Relaxed structures: Ba4Au3

Films of Ba4Au3 were cut with (0001) or (10-11) faces. Each has the bulk's composition, and bare surfaces. The in-plane lattice was held at the bulk's, and all atoms relaxed.

Ba4Au3 (R-3m), relaxed in PBEsol:
{"group": "R-3m", "cell": {"a": 5.518, "c": 27.335}, "sites": [["Au", "3a", 0, 0, 0], ["Au", "6c", 0, 0, 0.2462], ["Ba", "6c", 0, 0, 0.1225], ["Ba", "6c", 0, 0, 0.3725]]}

Ba4Au3 (R-3m), relaxed in r2SCAN+rVV10:
{"group": "R-3m", "cell": {"a": 5.567, "c": 27.56}, "sites": [["Au", "3a", 0, 0, 0], ["Au", "6c", 0, 0, 0.2464], ["Ba", "6c", 0, 0, 0.1227], ["Ba", "6c", 0, 0, 0.373]]}

The (0001) surface of Ba4Au3 (R-3m), 9.1 Å film, relaxed in r2SCAN:
7
Lattice="5.6203 0 0 -2.8102 4.8673 0 0 0 19.6965" pbc="T T F"
Ba 0 3.245 6.368
Au 0 0 7.543
Ba 2.81 1.622 8.795
Au 0 3.245 9.848
Ba 0 0 10.902
Au 2.81 1.622 12.154
Ba 0 3.245 13.329

The (0001) surface of Ba4Au3 (R-3m), 9.1 Å film, relaxed in PBEsol:
7
Lattice="5.518 0 0 -2.759 4.7787 0 0 0 19.6965" pbc="T T F"
Ba 0 3.186 6.451
Au 0 0 7.605
Ba 2.759 1.593 8.803
Au 0 3.186 9.848
Ba 0 0 10.893
Au 2.759 1.593 12.092
Ba 0 3.186 13.246

The (0001) surface of Ba4Au3 (R-3m), 9.1 Å film, relaxed in r2SCAN+rVV10:
7
Lattice="5.5667 0 0 -2.7833 4.8209 0 0 0 19.6965" pbc="T T F"
Ba 0 3.214 6.368
Au 0 0 7.571
Ba 2.783 1.607 8.791
Au 0 3.214 9.848
Ba 0 0 10.906
Au 2.783 1.607 12.125
Ba 0 3.214 13.329

The (10-11) surface of Ba4Au3 (R-3m), 9.4 Å film, relaxed in r2SCAN:
14
Lattice="9.8449 0.0039 0 -1.6064 5.3858 0 0 0 21.2142" pbc="T T F"
Ba 0.911 0.272 6.388
Ba 3.109 3.86 7.414
Au 6.26 4.8 7.5
Au 0.001 2.933 8.202
Ba 6.646 1.982 8.865
Au 3.29 0.981 9.191
Ba 0.011 0.003 10.179
Ba 1.599 3.409 11.035
Au 8.165 2.435 12.023
Ba 4.809 1.434 12.349
Au 1.609 0.48 13.012
Au 3.588 4.003 13.715
Ba 6.739 4.943 13.8
Ba 0.699 3.141 14.826

The (10-11) surface of Ba4Au3 (R-3m), 9.4 Å film, relaxed in PBEsol:
14
Lattice="9.6528 0 0 -1.5772 5.2878 0 0 0 21.2142" pbc="T T F"
Ba 0.919 0.274 6.468
Ba 3.06 3.792 7.474
Au 6.156 4.715 7.564
Au 0.003 2.88 8.241
Ba 6.509 1.941 8.91
Au 3.175 0.947 9.193
Ba 0.01 0.003 10.176
Ba 1.567 3.347 11.038
Au 8.055 2.402 12.021
Ba 4.721 1.408 12.305
Au 1.575 0.47 12.974
Au 3.496 3.922 13.65
Ba 6.593 4.846 13.74
Ba 0.658 3.075 14.746

The (10-11) surface of Ba4Au3 (R-3m), 9.4 Å film, relaxed in r2SCAN+rVV10:
14
Lattice="9.7327 -0.0015 0 -1.5911 5.3344 0 0 0 21.2142" pbc="T T F"
Ba 0.895 0.267 6.392
Ba 3.07 3.82 7.418
Au 6.188 4.75 7.531
Au -0.016 2.9 8.223
Ba 6.546 1.952 8.899
Au 3.217 0.959 9.188
Ba 0.002 0 10.183
Ba 1.588 3.378 11.032
Au 8.106 2.418 12.026
Ba 4.777 1.425 12.315
Au 1.606 0.479 12.992
Au 3.544 3.961 13.683
Ba 6.661 4.891 13.796
Ba 0.695 3.112 14.823
